Relaxed structures: Rb4KH5

In Rb4KH5, every K atom was replaced by Na, Ag, Cs or Tl. Each began in the structure of Rb4KH5, and the atoms and the lattice relaxed within its symmetry.

Rb4KH5 (R-3m), relaxed in PBEsol (VASP):
{"group": "R-3m", "cell": {"a": 4.144, "c": 50.817}, "sites": [["H", "3b", 0, 0, 0.5], ["H", "6c", 0, 0, 0.0989], ["H", "6c", 0, 0, 0.3024], ["K", "3a", 0, 0, 0], ["Rb", "6c", 0, 0, 0.2006], ["Rb", "6c", 0, 0, 0.3983]]}

Rb4NaH5 (R-3m), relaxed in HSE06 (VASP):
{"group": "R-3m", "cell": {"a": 4.087, "c": 50.596}, "sites": [["H", "3b", 0, 0, 0.5], ["H", "6c", 0, 0, 0.0964], ["H", "6c", 0, 0, 0.3074], ["Na", "3a", 0, 0, 0], ["Rb", "6c", 0, 0, 0.2018], ["Rb", "6c", 0, 0, 0.3946]]}

Rb4NaH5 (R-3m), relaxed in PBEsol (VASP):
{"group": "R-3m", "cell": {"a": 4.027, "c": 49.909}, "sites": [["H", "3b", 0, 0, 0.5], ["H", "6c", 0, 0, 0.0964], ["H", "6c", 0, 0, 0.3075], ["Na", "3a", 0, 0, 0], ["Rb", "6c", 0, 0, 0.2018], ["Rb", "6c", 0, 0, 0.3947]]}

Rb4AgH5 (R-3m), unstable to distortion according to a learned potential, relaxed in HSE06 (VASP):
{"group": "R-3m", "cell": {"a": 3.947, "c": 49.797}, "sites": [["Ag", "3a", 0, 0, 0], ["H", "3b", 0, 0, 0.5], ["H", "6c", 0, 0, 0.0941], ["H", "6c", 0, 0, 0.3138], ["Rb", "6c", 0, 0, 0.203], ["Rb", "6c", 0, 0, 0.3912]]}

Rb4AgH5 (R-3m), unstable to distortion according to a learned potential, relaxed in PBEsol (VASP):
{"group": "R-3m", "cell": {"a": 3.84, "c": 49.004}, "sites": [["Ag", "3a", 0, 0, 0], ["H", "3b", 0, 0, 0.5], ["H", "6c", 0, 0, 0.0934], ["H", "6c", 0, 0, 0.3165], ["Rb", "6c", 0, 0, 0.2033], ["Rb", "6c", 0, 0, 0.3902]]}

Rb4CsH5 (R-3m), relaxed in HSE06 (VASP):
{"group": "R-3m", "cell": {"a": 4.307, "c": 52.902}, "sites": [["Cs", "3a", 0, 0, 0], ["H", "3b", 0, 0, 0.5], ["H", "6c", 0, 0, 0.1014], ["H", "6c", 0, 0, 0.297], ["Rb", "6c", 0, 0, 0.1993], ["Rb", "6c", 0, 0, 0.4021]]}

Rb4CsH5 (R-3m), relaxed in PBEsol (VASP):
{"group": "R-3m", "cell": {"a": 4.232, "c": 52.029}, "sites": [["Cs", "3a", 0, 0, 0], ["H", "3b", 0, 0, 0.5], ["H", "6c", 0, 0, 0.1013], ["H", "6c", 0, 0, 0.2971], ["Rb", "6c", 0, 0, 0.1993], ["Rb", "6c", 0, 0, 0.402]]}

Rb4TlH5 (R-3m), unstable to distortion according to a learned potential, relaxed in PBEsol (VASP):
{"group": "R-3m", "cell": {"a": 4.145, "c": 48.544}, "sites": [["H", "3b", 0, 0, 0.5], ["H", "6c", 0, 0, 0.0957], ["H", "6c", 0, 0, 0.3071], ["Rb", "6c", 0, 0, 0.2022], ["Rb", "6c", 0, 0, 0.3936], ["Tl", "3a", 0, 0, 0]]}

Rb4TlH5 (R-3m), unstable to distortion according to a learned potential, relaxed in r2SCAN (VASP):
{"group": "R-3m", "cell": {"a": 4.201, "c": 49.49}, "sites": [["H", "3b", 0, 0, 0.5], ["H", "6c", 0, 0, 0.0962], ["H", "6c", 0, 0, 0.3058], ["Rb", "6c", 0, 0, 0.2019], ["Rb", "6c", 0, 0, 0.3943], ["Tl", "3a", 0, 0, 0]]}

Rb4AgH5 (R-3m), held on the lattice of Rb4KH5, relaxed in HSE06 (VASP):
{"group": "R-3m", "cell": {"a": 4.207, "c": 51.584}, "sites": [["Ag", "3a", 0, 0, 0], ["H", "3b", 0, 0, 0.5], ["H", "6c", 0, 0, 0.0938], ["H", "6c", 0, 0, 0.3132], ["Rb", "6c", 0, 0, 0.2031], ["Rb", "6c", 0, 0, 0.3908]]}

Rb4AgH5 (R-3m), held on the lattice of Rb4KH5, relaxed in PBEsol (VASP):
{"group": "R-3m", "cell": {"a": 4.144, "c": 50.817}, "sites": [["Ag", "3a", 0, 0, 0], ["H", "3b", 0, 0, 0.5], ["H", "6c", 0, 0, 0.0926], ["H", "6c", 0, 0, 0.3166], ["Rb", "6c", 0, 0, 0.2037], ["Rb", "6c", 0, 0, 0.3889]]}
